Relaxed structures: B3N2As

Hydrostatic pressure was applied to B3N2As. The atoms and the lattice relaxed at each pressure.

B3N2As (P3m1), relaxed in r2SCAN (our DFT code):
{"group": "P3m1", "cell": {"a": 2.848, "c": 7.091}, "sites": [["As", "1a", 0, 0, 0.2498], ["B", "1a", 0, 0, 0.9586], ["B", "1b", "1/3", "2/3", 0.3816], ["B", "1c", "2/3", "1/3", 0.6708], ["N", "1b", "1/3", "2/3", 0.6], ["N", "1c", "2/3", "1/3", 0.8891]]}

B3N2As (P3m1), relaxed in LAK (VASP):
{"group": "P3m1", "cell": {"a": 2.881, "c": 7.116}, "sites": [["As", "1a", 0, 0, 0.2515], ["B", "1a", 0, 0, 0.96], ["B", "1b", "1/3", "2/3", 0.3796], ["B", "1c", "2/3", "1/3", 0.6707], ["N", "1b", "1/3", "2/3", 0.5991], ["N", "1c", "2/3", "1/3", 0.8891]]}

B3N2As (P3m1), at 2 GPa, relaxed in r2SCAN (our DFT code):
{"group": "P3m1", "cell": {"a": 2.839, "c": 7.077}, "sites": [["As", "1a", 0, 0, 0.2495], ["B", "1a", 0, 0, 0.9585], ["B", "1b", "1/3", "2/3", 0.3818], ["B", "1c", "2/3", "1/3", 0.6707], ["N", "1b", "1/3", "2/3", 0.6002], ["N", "1c", "2/3", "1/3", 0.8893]]}

B3N2As (P3m1), at 2 GPa, relaxed in PBEsol (our DFT code):
{"group": "P3m1", "cell": {"a": 2.791, "c": 7.168}, "sites": [["As", "1a", 0, 0, 0.2453], ["B", "1a", 0, 0, 0.9541], ["B", "1b", "1/3", "2/3", 0.3889], ["B", "1c", "2/3", "1/3", 0.6711], ["N", "1b", "1/3", "2/3", 0.6023], ["N", "1c", "2/3", "1/3", 0.8883]]}

B3N2As (P3m1), at 2 GPa, relaxed in LAK (VASP):
{"group": "P3m1", "cell": {"a": 2.871, "c": 7.103}, "sites": [["As", "1a", 0, 0, 0.2511], ["B", "1a", 0, 0, 0.9598], ["B", "1b", "1/3", "2/3", 0.38], ["B", "1c", "2/3", "1/3", 0.6706], ["N", "1b", "1/3", "2/3", 0.5993], ["N", "1c", "2/3", "1/3", 0.8892]]}

B3N2As (P3m1), at 4 GPa, relaxed in r2SCAN (our DFT code):
{"group": "P3m1", "cell": {"a": 2.831, "c": 7.063}, "sites": [["As", "1a", 0, 0, 0.2492], ["B", "1a", 0, 0, 0.9584], ["B", "1b", "1/3", "2/3", 0.382], ["B", "1c", "2/3", "1/3", 0.6707], ["N", "1b", "1/3", "2/3", 0.6003], ["N", "1c", "2/3", "1/3", 0.8894]]}

B3N2As (P3m1), at 4 GPa, relaxed in PBEsol (our DFT code):
{"group": "P3m1", "cell": {"a": 2.783, "c": 7.154}, "sites": [["As", "1a", 0, 0, 0.245], ["B", "1a", 0, 0, 0.954], ["B", "1b", "1/3", "2/3", 0.3891], ["B", "1c", "2/3", "1/3", 0.671], ["N", "1b", "1/3", "2/3", 0.6024], ["N", "1c", "2/3", "1/3", 0.8885]]}

B3N2As (P3m1), at 4 GPa, relaxed in LAK (VASP):
{"group": "P3m1", "cell": {"a": 2.86, "c": 7.091}, "sites": [["As", "1a", 0, 0, 0.2507], ["B", "1a", 0, 0, 0.9595], ["B", "1b", "1/3", "2/3", 0.3804], ["B", "1c", "2/3", "1/3", 0.6706], ["N", "1b", "1/3", "2/3", 0.5995], ["N", "1c", "2/3", "1/3", 0.8893]]}

B3N2As (P3m1), at 6 GPa, relaxed in r2SCAN (our DFT code):
{"group": "P3m1", "cell": {"a": 2.822, "c": 7.049}, "sites": [["As", "1a", 0, 0, 0.249], ["B", "1a", 0, 0, 0.9583], ["B", "1b", "1/3", "2/3", 0.3821], ["B", "1c", "2/3", "1/3", 0.6706], ["N", "1b", "1/3", "2/3", 0.6005], ["N", "1c", "2/3", "1/3", 0.8895]]}

B3N2As (P3m1), at 6 GPa, relaxed in PBEsol (our DFT code):
{"group": "P3m1", "cell": {"a": 2.775, "c": 7.14}, "sites": [["As", "1a", 0, 0, 0.2447], ["B", "1a", 0, 0, 0.954], ["B", "1b", "1/3", "2/3", 0.3892], ["B", "1c", "2/3", "1/3", 0.671], ["N", "1b", "1/3", "2/3", 0.6026], ["N", "1c", "2/3", "1/3", 0.8886]]}

B3N2As (P3m1), at 6 GPa, relaxed in LAK (VASP):
{"group": "P3m1", "cell": {"a": 2.85, "c": 7.079}, "sites": [["As", "1a", 0, 0, 0.2503], ["B", "1a", 0, 0, 0.9593], ["B", "1b", "1/3", "2/3", 0.3808], ["B", "1c", "2/3", "1/3", 0.6705], ["N", "1b", "1/3", "2/3", 0.5998], ["N", "1c", "2/3", "1/3", 0.8894]]}

B3N2As (P3m1), at 8 GPa, relaxed in r2SCAN (our DFT code):
{"group": "P3m1", "cell": {"a": 2.814, "c": 7.036}, "sites": [["As", "1a", 0, 0, 0.2487], ["B", "1a", 0, 0, 0.9582], ["B", "1b", "1/3", "2/3", 0.3823], ["B", "1c", "2/3", "1/3", 0.6706], ["N", "1b", "1/3", "2/3", 0.6006], ["N", "1c", "2/3", "1/3", 0.8896]]}

B3N2As (P3m1), at 8 GPa, relaxed in PBEsol (our DFT code):
{"group": "P3m1", "cell": {"a": 2.767, "c": 7.126}, "sites": [["As", "1a", 0, 0, 0.2444], ["B", "1a", 0, 0, 0.954], ["B", "1b", "1/3", "2/3", 0.3893], ["B", "1c", "2/3", "1/3", 0.671], ["N", "1b", "1/3", "2/3", 0.6027], ["N", "1c", "2/3", "1/3", 0.8887]]}

B3N2As (P3m1), at 8 GPa, relaxed in LAK (VASP):
{"group": "P3m1", "cell": {"a": 2.84, "c": 7.069}, "sites": [["As", "1a", 0, 0, 0.2498], ["B", "1a", 0, 0, 0.959], ["B", "1b", "1/3", "2/3", 0.3813], ["B", "1c", "2/3", "1/3", 0.6705], ["N", "1b", "1/3", "2/3", 0.6], ["N", "1c", "2/3", "1/3", 0.8894]]}
